Relaxed structures: Nb

In pure Nb, every Nb atom was replaced by Ti or Ta. Each began in the structure of Nb, and the atoms and the lattice relaxed within its symmetry.

Nb (Im-3m), relaxed in LDA (VASP):
{"group": "Im-3m", "cell": {"a": 3.267}, "sites": [["Nb", "2a", 0, 0, 0]]}

Ti (Im-3m), unstable to distortion according to a learned potential, relaxed in revPBE (SIESTA):
{"group": "Im-3m", "cell": {"a": 3.285}, "sites": [["Ti", "2a", 0, 0, 0]]}
